Relaxed structures: In2CuAu3Sn3

In In2CuAu3Sn3, every Cu atom was replaced by Ni or Ag. Each began in the structure of In2CuAu3Sn3, and the atoms and the lattice relaxed within its symmetry.

In2CuAu3Sn3 (P3m1), relaxed in PBEsol (our DFT code):
{"group": "P3m1", "cell": {"a": 4.593, "c": 11.083}, "sites": [["Au", "1a", 0, 0, 0.6548], ["Au", "1b", "1/3", "2/3", 0.0071], ["Au", "1c", "2/3", "1/3", 0.3344], ["Cu", "1a", 0, 0, 0.4087], ["In", "1b", "1/3", "2/3", 0.7456], ["In", "1c", "2/3", "1/3", 0.0862], ["Sn", "1a", 0, 0, 0.9151], ["Sn", "1b", "1/3", "2/3", 0.2747], ["Sn", "1c", "2/3", "1/3", 0.5735]]}

In2CuAu3Sn3 (P3m1), relaxed in r2SCAN+rVV10 (our DFT code):
{"group": "P3m1", "cell": {"a": 4.591, "c": 11.094}, "sites": [["Au", "1a", 0, 0, 0.6556], ["Au", "1b", "1/3", "2/3", 0.0065], ["Au", "1c", "2/3", "1/3", 0.3345], ["Cu", "1a", 0, 0, 0.4084], ["In", "1b", "1/3", "2/3", 0.7453], ["In", "1c", "2/3", "1/3", 0.0869], ["Sn", "1a", 0, 0, 0.9155], ["Sn", "1b", "1/3", "2/3", 0.2739], ["Sn", "1c", "2/3", "1/3", 0.5734]]}

In2CuAu3Sn3 (P3m1), relaxed in vdW-DF-C09 (SIESTA):
{"group": "P3m1", "cell": {"a": 4.61, "c": 11.174}, "sites": [["Au", "1a", 0, 0, 0.6542], ["Au", "1b", "1/3", "2/3", 0.0074], ["Au", "1c", "2/3", "1/3", 0.3344], ["Cu", "1a", 0, 0, 0.4103], ["In", "1b", "1/3", "2/3", 0.746], ["In", "1c", "2/3", "1/3", 0.0867], ["Sn", "1a", 0, 0, 0.9142], ["Sn", "1b", "1/3", "2/3", 0.2743], ["Sn", "1c", "2/3", "1/3", 0.5725]]}

In2NiAu3Sn3 (P3m1), unstable to distortion according to a learned potential, relaxed in PBEsol (our DFT code):
{"group": "P3m1", "cell": {"a": 4.539, "c": 11.24}, "sites": [["Au", "1a", 0, 0, 0.6535], ["Au", "1b", "1/3", "2/3", 0.0061], ["Au", "1c", "2/3", "1/3", 0.3319], ["In", "1b", "1/3", "2/3", 0.7461], ["In", "1c", "2/3", "1/3", 0.0885], ["Ni", "1a", 0, 0, 0.4147], ["Sn", "1a", 0, 0, 0.9123], ["Sn", "1b", "1/3", "2/3", 0.2821], ["Sn", "1c", "2/3", "1/3", 0.5649]]}

In2NiAu3Sn3 (P3m1), unstable to distortion according to a learned potential, relaxed in r2SCAN+rVV10 (our DFT code):
{"group": "P3m1", "cell": {"a": 4.544, "c": 11.209}, "sites": [["Au", "1a", 0, 0, 0.6537], ["Au", "1b", "1/3", "2/3", 0.0067], ["Au", "1c", "2/3", "1/3", 0.3322], ["In", "1b", "1/3", "2/3", 0.7467], ["In", "1c", "2/3", "1/3", 0.0881], ["Ni", "1a", 0, 0, 0.4134], ["Sn", "1a", 0, 0, 0.9127], ["Sn", "1b", "1/3", "2/3", 0.2806], ["Sn", "1c", "2/3", "1/3", 0.566]]}

In2NiAu3Sn3 (P3m1), unstable to distortion according to a learned potential, relaxed in vdW-DF-C09 (SIESTA):
{"group": "P3m1", "cell": {"a": 4.562, "c": 11.274}, "sites": [["Au", "1a", 0, 0, 0.6522], ["Au", "1b", "1/3", "2/3", 0.0076], ["Au", "1c", "2/3", "1/3", 0.3326], ["In", "1b", "1/3", "2/3", 0.7463], ["In", "1c", "2/3", "1/3", 0.0887], ["Ni", "1a", 0, 0, 0.4135], ["Sn", "1a", 0, 0, 0.9122], ["Sn", "1b", "1/3", "2/3", 0.2808], ["Sn", "1c", "2/3", "1/3", 0.566]]}

In2AgAu3Sn3 (P3m1), relaxed in PBEsol (our DFT code):
{"group": "P3m1", "cell": {"a": 4.639, "c": 11.178}, "sites": [["Ag", "1a", 0, 0, 0.4138], ["Au", "1a", 0, 0, 0.6655], ["Au", "1b", "1/3", "2/3", 0.0053], ["Au", "1c", "2/3", "1/3", 0.3285], ["In", "1b", "1/3", "2/3", 0.7458], ["In", "1c", "2/3", "1/3", 0.0825], ["Sn", "1a", 0, 0, 0.9179], ["Sn", "1b", "1/3", "2/3", 0.2673], ["Sn", "1c", "2/3", "1/3", 0.5735]]}

In2AgAu3Sn3 (P3m1), relaxed in r2SCAN+rVV10 (our DFT code):
{"group": "P3m1", "cell": {"a": 4.641, "c": 11.193}, "sites": [["Ag", "1a", 0, 0, 0.4144], ["Au", "1a", 0, 0, 0.6667], ["Au", "1b", "1/3", "2/3", 0.0045], ["Au", "1c", "2/3", "1/3", 0.3283], ["In", "1b", "1/3", "2/3", 0.7453], ["In", "1c", "2/3", "1/3", 0.0829], ["Sn", "1a", 0, 0, 0.9183], ["Sn", "1b", "1/3", "2/3", 0.2658], ["Sn", "1c", "2/3", "1/3", 0.5739]]}

In2AgAu3Sn3 (P3m1), relaxed in vdW-DF-C09 (SIESTA):
{"group": "P3m1", "cell": {"a": 4.66, "c": 11.254}, "sites": [["Ag", "1a", 0, 0, 0.4141], ["Au", "1a", 0, 0, 0.6647], ["Au", "1b", "1/3", "2/3", 0.0054], ["Au", "1c", "2/3", "1/3", 0.329], ["In", "1b", "1/3", "2/3", 0.7463], ["In", "1c", "2/3", "1/3", 0.0829], ["Sn", "1a", 0, 0, 0.9177], ["Sn", "1b", "1/3", "2/3", 0.267], ["Sn", "1c", "2/3", "1/3", 0.573]]}

In2AgAu3Sn3 (P3m1), held on the lattice of In2CuAu3Sn3, relaxed in r2SCAN (our DFT code):
{"group": "P3m1", "cell": {"a": 4.616, "c": 11.156}, "sites": [["Ag", "1a", 0, 0, 0.4148], ["Au", "1a", 0, 0, 0.6669], ["Au", "1b", "1/3", "2/3", 0.0043], ["Au", "1c", "2/3", "1/3", 0.3282], ["In", "1b", "1/3", "2/3", 0.7455], ["In", "1c", "2/3", "1/3", 0.083], ["Sn", "1a", 0, 0, 0.9182], ["Sn", "1b", "1/3", "2/3", 0.2652], ["Sn", "1c", "2/3", "1/3", 0.5738]]}

In2AgAu3Sn3 (P3m1), held on the lattice of In2CuAu3Sn3, relaxed in PBEsol (our DFT code):
{"group": "P3m1", "cell": {"a": 4.593, "c": 11.083}, "sites": [["Ag", "1a", 0, 0, 0.4141], ["Au", "1a", 0, 0, 0.6657], ["Au", "1b", "1/3", "2/3", 0.0051], ["Au", "1c", "2/3", "1/3", 0.3284], ["In", "1b", "1/3", "2/3", 0.7461], ["In", "1c", "2/3", "1/3", 0.0826], ["Sn", "1a", 0, 0, 0.9179], ["Sn", "1b", "1/3", "2/3", 0.2666], ["Sn", "1c", "2/3", "1/3", 0.5736]]}

In2AgAu3Sn3 (P3m1), held on the lattice of In2CuAu3Sn3, relaxed in r2SCAN+rVV10 (our DFT code):
{"group": "P3m1", "cell": {"a": 4.592, "c": 11.093}, "sites": [["Ag", "1a", 0, 0, 0.4147], ["Au", "1a", 0, 0, 0.6668], ["Au", "1b", "1/3", "2/3", 0.0043], ["Au", "1c", "2/3", "1/3", 0.3283], ["In", "1b", "1/3", "2/3", 0.7457], ["In", "1c", "2/3", "1/3", 0.083], ["Sn", "1a", 0, 0, 0.9181], ["Sn", "1b", "1/3", "2/3", 0.2652], ["Sn", "1c", "2/3", "1/3", 0.5739]]}

In2AgAu3Sn3 (P3m1), held on the lattice of In2CuAu3Sn3, relaxed in vdW-DF-C09 (SIESTA):
{"group": "P3m1", "cell": {"a": 4.611, "c": 11.17}, "sites": [["Ag", "1a", 0, 0, 0.4139], ["Au", "1a", 0, 0, 0.6645], ["Au", "1b", "1/3", "2/3", 0.0055], ["Au", "1c", "2/3", "1/3", 0.329], ["In", "1b", "1/3", "2/3", 0.7469], ["In", "1c", "2/3", "1/3", 0.083], ["Sn", "1a", 0, 0, 0.9176], ["Sn", "1b", "1/3", "2/3", 0.2664], ["Sn", "1c", "2/3", "1/3", 0.5731]]}
